Relaxed structures: MnSnNP

Superlattices of MnSnNP and CdSnNP were built with (0001) interfaces. Each has n planes of Mn and then n of Cd, and n was varied. Indices refer to the conventional cell of the ordered crystal (P3m1). Each stands free: its atoms and lattice relaxed, so the two kinds of layer share one in-plane lattice. The two pure crystals are given unstrained, in the same structure.

MnCdSn2N2P2 (P3m1), 2 + 2 superlattice, spin-polarized, unstable to distortion according to a learned potential, relaxed in PBEsol (VASP):
{"group": "P3m1", "cell": {"a": 3.539, "c": 26.661}, "sites": [["Cd", "1b", "1/3", "2/3", 0.0085], ["Cd", "1b", "1/3", "2/3", 0.2677], ["Mn", "1b", "1/3", "2/3", 0.5144], ["Mn", "1b", "1/3", "2/3", 0.756], ["N", "1b", "1/3", "2/3", 0.0932], ["N", "1b", "1/3", "2/3", 0.3506], ["N", "1b", "1/3", "2/3", 0.585], ["N", "1b", "1/3", "2/3", 0.8288], ["P", "1a", 0, 0, 0.2139], ["P", "1a", 0, 0, 0.4787], ["P", "1a", 0, 0, 0.7219], ["P", "1a", 0, 0, 0.9541], ["Sn", "1a", 0, 0, 0.1203], ["Sn", "1a", 0, 0, 0.3807], ["Sn", "1a", 0, 0, 0.6187], ["Sn", "1a", 0, 0, 0.8577]]}
